Relaxed structures: NbP

In NbP, a fraction x of the Nb atoms was replaced by Ta. Every composition used one cell of 8 atoms with 4 of these sites, and the atoms and the lattice relaxed.

NbP (I41md), relaxed in LAK (VASP):
{"group": "I4_1md", "cell": {"a": 3.362, "c": 11.569}, "sites": [["Nb", "4a", 0, 0, 0.2502], ["P", "4a", 0, 0, 0.6672]]}

TaNbP2 (Pc), relaxed in LAK (VASP):
{"group": "Pc", "cell": {"a": 4.743, "b": 4.743, "c": 6.234, "beta": 112.35}, "sites": [["Nb", "2a", 0.0017, 0.1252, 0.0014], ["P", "2a", 0.4185, 0.1254, 0.8341], ["P", "2a", 0.9157, 0.3755, 0.3341], ["Ta", "2a", 0.4989, 0.3753, 0.4999]]}

Ta3NbP4 (C2), relaxed in r2SCAN (VASP):
{"group": "C2", "cell": {"a": 4.705, "b": 11.414, "c": 4.706, "beta": 90.08}, "sites": [["Nb", "2b", 0, 0.0006, 0.5], ["P", "2a", 0, 0.917, 0], ["P", "2b", 0, 0.417, 0.5], ["P", "4c", 0.249, 0.6673, 0.2498], ["Ta", "2a", 0, 0.4998, 0], ["Ta", "4c", 0.2491, 0.2503, 0.2497]]}
